Relaxed structures: HfCuSn

In HfCuSn, every Sn atom was replaced by Si, Ge or Pb. Each began in the structure of HfCuSn, and the atoms and the lattice relaxed within its symmetry.

HfCuSn (P63/mmc), unstable to distortion according to a learned potential, relaxed in PBEsol (GPAW):
{"group": "P6_3/mmc", "cell": {"a": 4.43, "c": 6.281}, "sites": [["Cu", "2c", "1/3", "2/3", 0.25], ["Hf", "2a", 0, 0, 0], ["Sn", "2d", "1/3", "2/3", 0.75]]}

HfCuSn (P63/mmc), unstable to distortion according to a learned potential, relaxed in r2SCAN-L (VASP):
{"group": "P6_3/mmc", "cell": {"a": 4.477, "c": 6.312}, "sites": [["Cu", "2c", "1/3", "2/3", 0.25], ["Hf", "2a", 0, 0, 0], ["Sn", "2d", "1/3", "2/3", 0.75]]}

HfCuSn (P63/mmc), unstable to distortion according to a learned potential, relaxed in r2SCAN+rVV10 (our DFT code):
{"group": "P6_3/mmc", "cell": {"a": 4.435, "c": 6.311}, "sites": [["Cu", "2c", "1/3", "2/3", 0.25], ["Hf", "2a", 0, 0, 0], ["Sn", "2d", "1/3", "2/3", 0.75]]}

HfCuSn (P63/mmc), unstable to distortion according to a learned potential, relaxed in HSE06 (our DFT code):
{"group": "P6_3/mmc", "cell": {"a": 4.489, "c": 6.302}, "sites": [["Cu", "2c", "1/3", "2/3", 0.25], ["Hf", "2a", 0, 0, 0], ["Sn", "2d", "1/3", "2/3", 0.75]]}

HfCuSn (P63/mmc), unstable to distortion according to a learned potential, relaxed in LDA (SIESTA):
{"group": "P6_3/mmc", "cell": {"a": 4.404, "c": 6.188}, "sites": [["Cu", "2c", "1/3", "2/3", 0.25], ["Hf", "2a", 0, 0, 0], ["Sn", "2d", "1/3", "2/3", 0.75]]}

HfCuSi (P63/mmc), relaxed in PBEsol (GPAW):
{"group": "P6_3/mmc", "cell": {"a": 3.989, "c": 6.574}, "sites": [["Cu", "2c", "1/3", "2/3", 0.25], ["Hf", "2a", 0, 0, 0], ["Si", "2d", "1/3", "2/3", 0.75]]}

HfCuSi (P63/mmc), relaxed in r2SCAN-L (VASP):
{"group": "P6_3/mmc", "cell": {"a": 3.993, "c": 6.65}, "sites": [["Cu", "2c", "1/3", "2/3", 0.25], ["Hf", "2a", 0, 0, 0], ["Si", "2d", "1/3", "2/3", 0.75]]}

HfCuSi (P63/mmc), relaxed in r2SCAN+rVV10 (our DFT code):
{"group": "P6_3/mmc", "cell": {"a": 3.972, "c": 6.637}, "sites": [["Cu", "2c", "1/3", "2/3", 0.25], ["Hf", "2a", 0, 0, 0], ["Si", "2d", "1/3", "2/3", 0.75]]}

HfCuSi (P63/mmc), relaxed in HSE06 (our DFT code):
{"group": "P6_3/mmc", "cell": {"a": 4.022, "c": 6.583}, "sites": [["Cu", "2c", "1/3", "2/3", 0.25], ["Hf", "2a", 0, 0, 0], ["Si", "2d", "1/3", "2/3", 0.75]]}

HfCuSi (P63/mmc), relaxed in LDA (SIESTA):
{"group": "P6_3/mmc", "cell": {"a": 3.962, "c": 6.447}, "sites": [["Cu", "2c", "1/3", "2/3", 0.25], ["Hf", "2a", 0, 0, 0], ["Si", "2d", "1/3", "2/3", 0.75]]}

HfCuGe (P63/mmc), unstable to distortion according to a learned potential, relaxed in PBEsol (GPAW):
{"group": "P6_3/mmc", "cell": {"a": 4.126, "c": 6.356}, "sites": [["Cu", "2c", "1/3", "2/3", 0.25], ["Ge", "2d", "1/3", "2/3", 0.75], ["Hf", "2a", 0, 0, 0]]}

HfCuGe (P63/mmc), unstable to distortion according to a learned potential, relaxed in r2SCAN-L (VASP):
{"group": "P6_3/mmc", "cell": {"a": 4.151, "c": 6.395}, "sites": [["Cu", "2c", "1/3", "2/3", 0.25], ["Ge", "2d", "1/3", "2/3", 0.75], ["Hf", "2a", 0, 0, 0]]}

HfCuGe (P63/mmc), unstable to distortion according to a learned potential, relaxed in r2SCAN+rVV10 (our DFT code):
{"group": "P6_3/mmc", "cell": {"a": 4.078, "c": 6.54}, "sites": [["Cu", "2c", "1/3", "2/3", 0.25], ["Ge", "2d", "1/3", "2/3", 0.75], ["Hf", "2a", 0, 0, 0]]}

HfCuGe (P63/mmc), unstable to distortion according to a learned potential, relaxed in HSE06 (our DFT code):
{"group": "P6_3/mmc", "cell": {"a": 4.117, "c": 6.547}, "sites": [["Cu", "2c", "1/3", "2/3", 0.25], ["Ge", "2d", "1/3", "2/3", 0.75], ["Hf", "2a", 0, 0, 0]]}

HfCuGe (P63/mmc), unstable to distortion according to a learned potential, relaxed in LDA (SIESTA):
{"group": "P6_3/mmc", "cell": {"a": 4.093, "c": 6.278}, "sites": [["Cu", "2c", "1/3", "2/3", 0.25], ["Ge", "2d", "1/3", "2/3", 0.75], ["Hf", "2a", 0, 0, 0]]}

HfCuPb (P63/mmc), unstable to distortion according to a learned potential, relaxed in PBEsol (GPAW):
{"group": "P6_3/mmc", "cell": {"a": 4.54, "c": 6.277}, "sites": [["Cu", "2c", "1/3", "2/3", 0.25], ["Hf", "2a", 0, 0, 0], ["Pb", "2d", "1/3", "2/3", 0.75]]}

HfCuPb (P63/mmc), unstable to distortion according to a learned potential, relaxed in r2SCAN-L (VASP):
{"group": "P6_3/mmc", "cell": {"a": 4.606, "c": 6.293}, "sites": [["Cu", "2c", "1/3", "2/3", 0.25], ["Hf", "2a", 0, 0, 0], ["Pb", "2d", "1/3", "2/3", 0.75]]}

HfCuPb (P63/mmc), unstable to distortion according to a learned potential, relaxed in r2SCAN+rVV10 (our DFT code):
{"group": "P6_3/mmc", "cell": {"a": 4.545, "c": 6.302}, "sites": [["Cu", "2c", "1/3", "2/3", 0.25], ["Hf", "2a", 0, 0, 0], ["Pb", "2d", "1/3", "2/3", 0.75]]}

HfCuPb (P63/mmc), unstable to distortion according to a learned potential, relaxed in HSE06 (our DFT code):
{"group": "P6_3/mmc", "cell": {"a": 4.596, "c": 6.312}, "sites": [["Cu", "2c", "1/3", "2/3", 0.25], ["Hf", "2a", 0, 0, 0], ["Pb", "2d", "1/3", "2/3", 0.75]]}

HfCuPb (P63/mmc), unstable to distortion according to a learned potential, relaxed in LDA (SIESTA):
{"group": "P6_3/mmc", "cell": {"a": 4.515, "c": 6.181}, "sites": [["Cu", "2c", "1/3", "2/3", 0.25], ["Hf", "2a", 0, 0, 0], ["Pb", "2d", "1/3", "2/3", 0.75]]}

HfCuPb (P63/mmc), held on the lattice of HfCuSn, relaxed in r2SCAN (our DFT code):
{"group": "P6_3/mmc", "cell": {"a": 4.452, "c": 6.337}, "sites": [["Cu", "2c", "1/3", "2/3", 0.25], ["Hf", "2a", 0, 0, 0], ["Pb", "2d", "1/3", "2/3", 0.75]]}

HfCuPb (P63/mmc), held on the lattice of HfCuSn, relaxed in PBEsol (GPAW):
{"group": "P6_3/mmc", "cell": {"a": 4.43, "c": 6.281}, "sites": [["Cu", "2c", "1/3", "2/3", 0.25], ["Hf", "2a", 0, 0, 0], ["Pb", "2d", "1/3", "2/3", 0.75]]}

HfCuPb (P63/mmc), held on the lattice of HfCuSn, relaxed in r2SCAN-L (VASP):
{"group": "P6_3/mmc", "cell": {"a": 4.477, "c": 6.312}, "sites": [["Cu", "2c", "1/3", "2/3", 0.25], ["Hf", "2a", 0, 0, 0], ["Pb", "2d", "1/3", "2/3", 0.75]]}

HfCuPb (P63/mmc), held on the lattice of HfCuSn, relaxed in r2SCAN+rVV10 (our DFT code):
{"group": "P6_3/mmc", "cell": {"a": 4.435, "c": 6.311}, "sites": [["Cu", "2c", "1/3", "2/3", 0.25], ["Hf", "2a", 0, 0, 0], ["Pb", "2d", "1/3", "2/3", 0.75]]}

HfCuPb (P63/mmc), held on the lattice of HfCuSn, relaxed in HSE06 (our DFT code):
{"group": "P6_3/mmc", "cell": {"a": 4.489, "c": 6.302}, "sites": [["Cu", "2c", "1/3", "2/3", 0.25], ["Hf", "2a", 0, 0, 0], ["Pb", "2d", "1/3", "2/3", 0.75]]}

HfCuPb (P63/mmc), held on the lattice of HfCuSn, relaxed in LDA (SIESTA):
{"group": "P6_3/mmc", "cell": {"a": 4.404, "c": 6.188}, "sites": [["Cu", "2c", "1/3", "2/3", 0.25], ["Hf", "2a", 0, 0, 0], ["Pb", "2d", "1/3", "2/3", 0.75]]}
